Relaxed structures: SrGaSnH

In SrGaSnH, every Sr atom was replaced by Ba or Pb. Each began in the structure of SrGaSnH, and the atoms and the lattice relaxed within its symmetry.

BaGaSnH (P3m1), relaxed in PBEsol (Quantum ESPRESSO):
{"group": "P3m1", "cell": {"a": 4.533, "c": 5.227}, "sites": [["Ba", "1b", "1/3", "2/3", 0.009], ["Ga", "1a", 0, 0, 0.5916], ["H", "1a", 0, 0, 0.9231], ["Sn", "1c", "2/3", "1/3", 0.4656]]}

PbGaSnH (P3m1), unstable to distortion according to a learned potential, relaxed in PBEsol (Quantum ESPRESSO):
{"group": "P3m1", "cell": {"a": 4.44, "c": 4.785}, "sites": [["Ga", "1a", 0, 0, 0.6087], ["H", "1a", 0, 0, 0.9647], ["Pb", "1b", "1/3", "2/3", 0.9884], ["Sn", "1c", "2/3", "1/3", 0.4275]]}

PbGaSnH (P3m1), unstable to distortion according to a learned potential, relaxed in r2SCAN (VASP):
{"group": "P3m1", "cell": {"a": 4.419, "c": 5.074}, "sites": [["Ga", "1a", 0, 0, 0.6061], ["H", "1a", 0, 0, 0.9368], ["Pb", "1b", "1/3", "2/3", 0.0165], ["Sn", "1c", "2/3", "1/3", 0.43]]}

BaGaSnH (P3m1), held on the lattice of SrGaSnH, relaxed in PBEsol (Quantum ESPRESSO):
{"group": "P3m1", "cell": {"a": 4.422, "c": 5.016}, "sites": [["Ba", "1b", "1/3", "2/3", 0.0086], ["Ga", "1a", 0, 0, 0.5873], ["H", "1a", 0, 0, 0.9302], ["Sn", "1c", "2/3", "1/3", 0.4632]]}
